Relaxed structures: GeSe2

Films of GeSe2 with (110) faces were cut to different thicknesses. Each has the bulk's composition, and bare surfaces. The in-plane lattice was held at the bulk's, and all atoms relaxed.

The (110) surface of GeSe2 (I-42d), 6.1 Å film, relaxed in PBEsol (GPAW):
9
Lattice="6.3115 -0.0202 0 -1.0311 6.2267 0 0 0 17.0991" pbc="T T F"
Se 4.98 3.512 5.345
Se 2.402 3.63 6.517
Ge 0.054 3.502 7.087
Se 3.01 0.348 7.872
Ge 3.205 2.623 8.55
Se 5.419 3.18 9.227
Ge 1.833 5.592 10.012
Se 2.082 3.254 10.582
Se 2.612 0.728 11.754

The (110) surface of GeSe2 (I-42d), 8.2 Å film, relaxed in PBEsol (GPAW):
12
Lattice="6.3115 -0.0202 0 -1.0311 6.2267 0 0 0 19.1433" pbc="T T F"
Se 5.097 1.185 5.57
Se 1.697 3.843 6.589
Ge -0.388 2.743 6.849
Se 2.335 0.732 8.464
Ge 2.695 3.072 8.602
Se 4.921 3.932 8.59
Ge 2.18 6.185 10.541
Se 5.437 0.819 10.554
Se 1.819 3.845 10.68
Ge -0.903 5.856 12.295
Se 2.212 0.729 12.554
Se 4.581 4.298 13.574

The (110) surface of GeSe2 (I-42d), 10.2 Å film, relaxed in PBEsol (GPAW):
15
Lattice="6.3115 -0.0202 0 -1.0311 6.2267 0 0 0 21.1875" pbc="T T F"
Se 5.088 1.253 5.568
Se 1.748 3.85 6.549
Ge -0.346 2.778 6.856
Se 2.323 0.792 8.506
Ge 2.748 3.13 8.577
Se 4.982 3.96 8.618
Ge 3.149 -0.004 10.594
Se 5.408 0.734 10.579
Se 1.751 3.874 10.608
Se 4.81 3.758 12.569
Ge 5.272 6.096 12.61
Se 2.23 0.683 12.681
Ge -0.157 3 14.331
Se 5.431 0.741 14.638
Se 1.187 4.107 15.619
